Magnetic moments of Pr2Co15Ga2 (R-3m)

The starting structure is Materials Project mp-1190263.

VASP relaxed the atoms and the lattice in PBE, with PBE PAW potentials (Co, Ga_d, Pr_3), a 520 eV cutoff, Gaussian smearing of 0.1 eV and 4×4×4 k-points along the computed cell's own vectors. The spins are collinear and spin–orbit coupling is left out, so no moment has an orbital part. An atom's moment is the part within a sphere round it, so the atoms' moments needn't add up to the cell's. In a test, such moments on V to Ni lay typically 0.2 to 0.4 μB from measured ordered moments.

Computing times, on virtual CPUs of a shared server
Method | k-points | Work | Runs | Total CPU time
PBE (VASP) | 4×4×4 | 1 cell of 19 atoms, relaxed | 2 | 35 min
A total includes any relaxation, mostly from another method's geometry, and further runs for band edges, spin states, other properties or references, whose cells and meshes can differ.

The 4f electrons of Pr are frozen in the core, as in Pr³⁺, so no computed moment includes theirs. By Hund's rules the free ion has 3.2 μB, from spin and orbit together, and a crystal's field can lower that. The PBE formation energy is against the pure elements, each relaxed by the same method, and has no fitted corrections. In a test on known compounds, such values lay typically 0.05 eV per atom from measured enthalpies, and over 0.18 in one case of ten. It doesn't show whether the crystal is stable against other compounds.

Property | Method and value
Net spin moment of the 19-atom cell, without the 4f electrons of Pr | PBE gives 20.89 μB
Formation energy | PBE gives −0.064 eV/atom
Volume | PBE gives 13.39 Å³ per atom

In PBE the state given has parallel spins, and no gap or one of under 0.1 eV. Its spins started with sizes of 2.5 μB on Co. The crystal was relaxed from a start with parallel spins. No other order was tried, so the true one is left open. The relaxation kept the symmetry of the atoms and their starting spins. Any distortions of under 0.02 Å were then averaged out.

The crystal is trigonal, R-3m (No. 166, hexagonal axes), with a = 8.461 Å, c = 12.307 Å. These and the sites are of the conventional cell, and the computed one has 19 atoms.

Element | Site | Position | Spin moment in PBE, without the 4f electrons of Pr (μB)
Co | 9d | 0, 1/2, 1/2 | 1.44
Co | 18f | 0, 0.2850, 0 | 1.54
Co | 18h | 0.5013, 0.0027, 0.1514 | 1.42
Ga | 6c | 0, 0, 0.1059 | −0.05
Pr | 6c | 0, 0, 0.3516 | −0.19